Tetragonal Nb3Ru2Cu from first principles

This crystal was modelled from Ti3Ru2Cu (P4/mmm) by replacing Ti by Nb.

How was it computed?
Our DFT code relaxed the cell in r2SCAN, with our DFT code's soft PAW datasets, plane waves to 500 eV, Gaussian smearing of 0.1 eV. A copy was also relaxed with PBEsol (our DFT code).

Computing times, on virtual CPUs of a shared AMD EPYC server
Method | k-points | One run
r2SCAN (our DFT code) | 13×13×4 | 54 s on 1 CPU
PBEsol (our DFT code) | 13×13×4 | 43 s on 1 CPU
OFR2 (VASP) | 13×13×4 | not given
TPSS (VASP) | 13×13×4 | not given
HSE06 (our DFT code) | 11×11×3 | 46 s on 4 CPUs
HSE12 (our DFT code) | 11×11×3 | 52 s on 4 CPUs
One run is the wall time to compute the 6-atom cell from scratch, at fixed geometry with those k-points, plus any analysis of its bands, orbitals and charges, which differs between methods.

A machine-learned potential finds that this structure, once disturbed, distorts and gains at least 5 meV per atom. The plasma energy is the unscreened one, from the bands' slopes on the Fermi surface, which was sampled on a fine grid of its own, and not on the k-mesh. It is not the plasmon's energy, which is shifted by transitions between bands. Among metals that have been measured, Drude fits to optical data mostly come within 10% of such values for simple and noble metals. They are up to about 40% lower for transition metals and their compounds, and lower still for strongly correlated ones. The mean over directions is a root mean square. The product ρλ of resistivity and mean free path follows from the Fermi surface alone, which was sampled on a fine grid of its own, and not on the k-mesh. It assumes one mean free path λ for all electrons, and gives neither ρ nor λ by itself. The smaller it is, the less resistivity a thin film's or wire's surfaces add. As a guide to real films it is rough: among metals that have been measured, fits to resistivity against thickness match it for some, and are larger for most, at times tenfold. The mean over directions is a harmonic one.

Where are the atoms?
Tetragonal, P4/mmm (No. 123), with a = 3.278 Å, c = 8.645 Å
Nb 1a (0, 0, 0), 2g (0, 0, 0.338)
Cu 1d (1/2, 1/2, 1/2)
Ru 2h (1/2, 1/2, 0.171)

What does the calculation predict?
Property | Method and value
Formation energy (eV/atom) | r2SCAN gives −0.099, PBEsol gives −0.064
Volume per atom (Å³) | r2SCAN gives 15.48, PBEsol gives 15.19
Drude plasma energy (mean over directions), in eV | r2SCAN gives 4.78, PBEsol gives 4.80
Resistivity times mean free path, ρλ (mean over directions), in 10⁻¹⁶ Ω m² | r2SCAN gives 8.8, PBEsol gives 8.6

It has no band gap in r2SCAN, and the states at the Fermi level are mainly Nb d and Ru d. It has none in HSE06 or HSE12 either.

What is known of its stability?
At 0 K, PBEsol finds it unstable against strain.